Relaxed structures: Ga3AlPAs3

In Ga3AlPAs3, every P atom was replaced by N or Sb. Each began in the structure of Ga3AlPAs3, and the atoms and the lattice relaxed within its symmetry.

Ga3AlSbAs3 (Pmm2), relaxed in r2SCAN:
{"group": "Pmm2", "cell": {"a": 4.096, "b": 8.198, "c": 5.786}, "sites": [["Al", "1d", 0.5, 0.5, 0.5284], ["As", "1a", 0, 0, 0.2497], ["As", "2h", 0.5, 0.2414, 0.7496], ["Ga", "1c", 0.5, 0, 0.4916], ["Ga", "2g", 0, 0.2363, 0.9914], ["Sb", "1b", 0, 0.5, 0.2484]]}

Ga3AlSbAs3 (Pmm2), relaxed in PBEsol:
{"group": "Pmm2", "cell": {"a": 4.087, "b": 8.186, "c": 5.773}, "sites": [["Al", "1d", 0.5, 0.5, 0.5287], ["As", "1a", 0, 0, 0.25], ["As", "2h", 0.5, 0.241, 0.7498], ["Ga", "1c", 0.5, 0, 0.4914], ["Ga", "2g", 0, 0.2361, 0.9913], ["Sb", "1b", 0, 0.5, 0.2477]]}
